Crystal record: BaBC7 (Amm2)

BaBC7 was modelled from CsBC7 (Amm2; itself made from CsC8 by substitution) by replacing Cs by Ba.

How was it computed?
The geometry is from PBEsol (VASP, 520 eV cutoff) under symmetry constraints. Values from the machine-learned potential PET-OMAD-S and PBE (GPAW) follow a separate relaxation.

Computing times, on virtual CPUs of a shared server
Method | k-points | One run
PBEsol (VASP) | 6×7×7 | not given
PBE (GPAW) | 6×7×7 | 3 min on 2 CPUs
TPSS (Quantum ESPRESSO) | 6×7×7 | not given
PET-OMAD-S | n/a | under 1 s on 1 CPU
One run is the wall time to compute the 9-atom cell from scratch, at fixed geometry with those k-points, plus any analysis of its bands, orbitals and charges, which differs between methods.

The density of states is a broadened average over interpolated bands, and can be 20% or more from the value at the Fermi level itself. The formation energy's elemental references include diamond-cubic C.

Where are the atoms?
data_BaBC7
_symmetry_space_group_name_H-M 'Amm2'
_symmetry_Int_Tables_number 38
_cell_length_a 5.275
_cell_length_b 5.062
_cell_length_c 8.779
_cell_angle_alpha 90
_cell_angle_beta 90
_cell_angle_gamma 90
loop_
_atom_site_label
_atom_site_fract_x
_atom_site_fract_y
_atom_site_fract_z
B1 0 0 0.8313
C1 0 0.2527 0.0814
C2 0 0 0.1662
C3 0 0.2444 0.4175
C4 0 0 0.6613
C5 0 0 0.3337
Ba1 0.5 0 0.0097

What does the calculation predict?
Formation energy (eV/atom): PBEsol gives −0.152, PET-OMAD-S gives −0.173, PBE gives −0.224
Volume per atom (Å³): PBEsol gives 13.02, PET-OMAD-S gives 12.89, PBE gives 13.25
Bulk modulus (GPa): PET-OMAD-S gives 126
Density of states at E_F (states/eV per atom): PBEsol gives 0.22, PBE gives 0.22

It has no band gap in PBEsol, and the states at the Fermi level are mainly C p and Ba d.

What is known of its stability?
At 0 K, PET-OMAD-S finds no imaginary vibration in a supercell of 72 atoms.